Hexagonal Mg2AuAgZn2 from first principles

This crystal was derived from Li2AuAgZn2 (P-6m2; itself made from LiAuSn by substitution) by replacing Li by Mg.

Method
The geometry is from PBE (VASP, 520 eV cutoff) under symmetry constraints. Values from the machine-learned potential SevenNet-l3i5 follow a separate relaxation.

Computing times, on virtual CPUs of a shared server
Method | k-points | One run
PBE (VASP) | 10×10×8 | 2.1 min on 1 CPU
SevenNet-l3i5 | n/a | under 1 s on 1 CPU
One run is the wall time to compute the 6-atom cell from scratch, at fixed geometry with those k-points, plus any analysis of its bands, orbitals and charges, which differs between methods.

The density of states is a broadened average over interpolated bands, and can be 20% or more from the value at the Fermi level itself.

Properties
Property | Method and value
Formation energy (eV/atom) | PBE gives −0.272, SevenNet-l3i5 gives −0.266
Volume per atom (Å³) | PBE gives 17.68, SevenNet-l3i5 gives 17.93
Bulk modulus (GPa) | SevenNet-l3i5 gives 65
Density of states at E_F (states/eV per atom) | PBE gives 0.28

It has no band gap in PBE.

Stability
At 0 K, SevenNet-l3i5 finds a vibration that is very soft or unstable.

Structure
Hexagonal, P-6m2 (No. 187), with a = 4.527 Å, c = 5.977 Å
Mg 2i (2/3, 1/3, 0.252)
Zn 1c (1/3, 2/3, 0), 1b (0, 0, 1/2)
Ag 1a (0, 0, 0)
Au 1d (1/3, 2/3, 1/2)